Trigonal CdSn4S4Se from first principles

This crystal was derived from PbSn4S4Se (R3m; itself made from Sn4GeSeTe4 by substitution) by replacing Pb by Cd.

The DFT code relaxed the cell in PBEsol, with the DFT code's soft PAW datasets, plane waves to 420 eV, Gaussian smearing of 0.1 eV. A copy was also relaxed with the machine-learned potential PET-OMat-S and r2SCAN.

Computing times, on virtual CPUs of a shared AMD EPYC server
Method | k-points | One run
PBEsol | 9×9×9 | 2.6 min on 1 CPU
r2SCAN | 9×9×9 | 2.1 min on 1 CPU
HSE06 | 9×9×9 | 88 s on 16 CPUs
PET-OMat-S | n/a | under 1 s on 1 CPU
One run is the wall time to compute the 10-atom cell from scratch, at fixed geometry with those k-points, plus any analysis of its bands, orbitals and charges, which differs between methods.

A machine-learned potential finds that this structure, once disturbed, distorts and gains at least 18 meV per atom. The formation energy's elemental references include the S8 molecule.

The crystal is trigonal, R3m (No. 160, hexagonal axes), with a = 4.063 Å, c = 49.225 Å. Its sites are S 3a (0, 0, 0.1002), 3a (0, 0, 0.5008), 3a (0, 0, 0.9015), 3a (0, 0, 0.3024); Se 3a (0, 0, 0.6966); Sn 3a (0, 0, 0.3995), 3a (0, 0, 0.7999), 3a (0, 0, 0.2005), 3a (0, 0, 0.6011); Cd 3a (0, 0, 0.9974). Cd has 3 S at 2.73 and 3 Se at 2.84 Å.

At 0 K, PBEsol finds no imaginary vibration at the zone centre, though PET-OMat-S finds it unstable, with imaginary vibration in a supercell of 40 atoms (down to 39i cm⁻¹).

Property | PBEsol | PET-OMat-S | r2SCAN
Band gap (eV) | 0.00 | n/a | 0.34
Formation energy (eV/atom) | −0.469 | −0.436 | −0.462
Volume per atom (Å³) | 23.46 | 24.91 | 24.65
Bulk modulus (GPa) | n/a | 40 | n/a
Harmonic-mean electron mass (m_e) | n/a | n/a | 0.255
Harmonic-mean hole mass (m_e) | n/a | n/a | 0.37

It has no band gap in PBEsol.